Relaxed structures: SrO2

The crystal structure of SrO2 was changed from I4/mmm to anatase, rutile or Pnma. The composition was held, and the atoms and the lattice relaxed within each structure's symmetry.

SrO2 (I41/amd), unstable to distortion according to a learned potential, relaxed in PBEsol (VASP):
{"group": "I4_1/amd", "origin": 2, "cell": {"a": 3.796, "c": 15.924}, "sites": [["O", "8e", 0, 0.25, 0.0204], ["Sr", "4a", 0, 0.25, 0.875]]}
